Relaxed structures: VAlF5

Films of VAlF5 with (001) faces were cut to different thicknesses. Each has the bulk's composition, and bare surfaces. Indices refer to the conventional cell of the ordered crystal (Immm). The in-plane lattice was held at the bulk's, and all atoms relaxed.

VAlF5 (Immm), spin-polarized, relaxed in HSE06:
{"group": "Immm", "cell": {"a": 3.546, "b": 6.237, "c": 7.595}, "sites": [["Al", "2a", 0, 0, 0], ["F", "2b", 0, 0.5, 0.5], ["F", "4g", 0, 0.2957, 0], ["F", "4i", 0, 0, 0.2329], ["V", "2c", 0, 0, 0.5]]}

VAlF5 (Immm), spin-polarized, relaxed in PBEsol:
{"group": "Immm", "cell": {"a": 3.538, "b": 6.181, "c": 7.566}, "sites": [["Al", "2a", 0, 0, 0], ["F", "2b", 0, 0.5, 0.5], ["F", "4g", 0, 0.2998, 0], ["F", "4i", 0, 0, 0.2346], ["V", "2c", 0, 0, 0.5]]}

The (001) surface of VAlF5 (Immm), 3.8 Å film, spin-polarized, relaxed in HSE06:
7
Lattice="6.2376 0 0 0 3.5465 0 0 0 16.5502" pbc="T T F"
F 3.119 1.773 6.581
V 0 0 8.275
F 3.119 0 8.275
F 1.164 1.773 8.275
Al 3.119 1.773 8.275
F 5.074 1.773 8.275
F 3.119 1.773 9.969

The (001) surface of VAlF5 (Immm), 3.8 Å film, spin-polarized, relaxed in r2SCAN:
7
Lattice="6.1915 0 0 0 3.5372 0 0 0 16.5502" pbc="T T F"
F 3.096 1.769 6.577
V 0 0 8.275
F 3.096 0 8.275
F 1.16 1.769 8.275
Al 3.096 1.769 8.275
F 5.032 1.769 8.275
F 3.096 1.769 9.973

The (001) surface of VAlF5 (Immm), 7.6 Å film, spin-polarized, relaxed in HSE06:
14
Lattice="6.2376 0 0 0 3.5465 0 0 0 20.3329" pbc="T T F"
F 3.119 1.773 6.509
Al 3.119 1.773 8.18
F 3.119 0 8.335
F 1.228 1.773 8.272
F 5.01 1.773 8.272
V 0 0 8.363
F 3.119 1.773 10.004
F 0 0 10.329
F 0 1.773 11.997
V 3.119 1.773 11.97
F 1.891 0 12.061
F 4.347 0 12.061
Al 0 0 12.153
F 0 0 13.824

The (001) surface of VAlF5 (Immm), 7.6 Å film, spin-polarized, relaxed in PBEsol:
14
Lattice="6.1809 0 0 0 3.5379 0 0 0 20.3329" pbc="T T F"
F 3.09 1.769 6.51
Al 3.09 1.769 8.186
F 1.197 1.769 8.289
F 4.983 1.769 8.289
V 0 0 8.368
F 3.09 0 8.363
F 3.09 1.769 10.027
F 0 0 10.306
F 1.893 0 12.044
F 4.288 0 12.044
F 0 1.769 11.97
V 3.09 1.769 11.965
Al 0 0 12.147
F 0 0 13.823

The (001) surface of VAlF5 (Immm), 7.6 Å film, spin-polarized, relaxed in r2SCAN:
14
Lattice="6.1915 0 0 0 3.5372 0 0 0 20.3329" pbc="T T F"
F 3.096 1.769 6.521
Al 3.096 1.769 8.195
F 1.217 1.769 8.287
F 4.975 1.769 8.287
V 0 0 8.352
F 3.096 0 8.356
F 3.096 1.769 10.023
F 0 0 10.31
F 1.879 0 12.046
F 4.313 0 12.046
F 0 1.769 11.977
V 3.096 1.769 11.981
Al 0 0 12.138
F 0 0 13.812

The (001) surface of VAlF5 (Immm), 11.3 Å film, spin-polarized, relaxed in HSE06:
21
Lattice="6.2376 0 0 0 3.5465 0 0 0 24.1155" pbc="T T F"
F 3.119 1.773 6.544
Al 3.119 1.773 8.22
V 0 0 8.312
F 1.221 1.773 8.269
F 5.017 1.773 8.269
F 3.119 0 8.357
F 3.119 1.773 10.029
F 0 0 10.286
Al 0 0 12.058
F 1.834 0 12.058
F 4.404 0 12.058
F 0 1.773 12.058
V 3.119 1.773 12.058
F 0 0 13.83
F 3.119 1.773 14.087
V 0 0 15.803
F 3.119 0 15.758
F 1.221 1.773 15.847
F 5.017 1.773 15.847
Al 3.119 1.773 15.895
F 3.119 1.773 17.571

The (001) surface of VAlF5 (Immm), 11.3 Å film, spin-polarized, relaxed in PBEsol:
21
Lattice="6.1809 0 0 0 3.5379 0 0 0 24.1155" pbc="T T F"
F 3.09 1.769 6.551
Al 3.09 1.769 8.233
V 0 0 8.327
F 1.19 1.769 8.291
F 4.991 1.769 8.291
F 3.09 0 8.387
F 3.09 1.769 10.053
F 0 0 10.277
Al 0 0 12.058
F 1.841 0 12.058
F 4.34 0 12.058
F 0 1.769 12.058
V 3.09 1.769 12.058
F 0 0 13.838
F 3.09 1.769 14.062
F 3.09 0 15.728
V 0 0 15.789
F 1.19 1.769 15.825
F 4.991 1.769 15.825
Al 3.09 1.769 15.882
F 3.09 1.769 17.564

The (001) surface of VAlF5 (Immm), 11.3 Å film, spin-polarized, relaxed in r2SCAN:
21
Lattice="6.1915 0 0 0 3.5372 0 0 0 24.1155" pbc="T T F"
F 3.096 1.769 6.551
Al 3.096 1.769 8.23
V 0 0 8.312
F 1.21 1.769 8.285
F 4.982 1.769 8.285
F 3.096 0 8.37
F 3.096 1.769 10.039
F 0 0 10.282
Al 0 0 12.058
F 1.828 0 12.058
F 4.363 0 12.058
F 0 1.769 12.058
V 3.096 1.769 12.058
F 0 0 13.834
F 3.096 1.769 14.077
F 3.096 0 15.746
V 0 0 15.803
F 1.21 1.769 15.83
F 4.982 1.769 15.83
Al 3.096 1.769 15.886
F 3.096 1.769 17.565
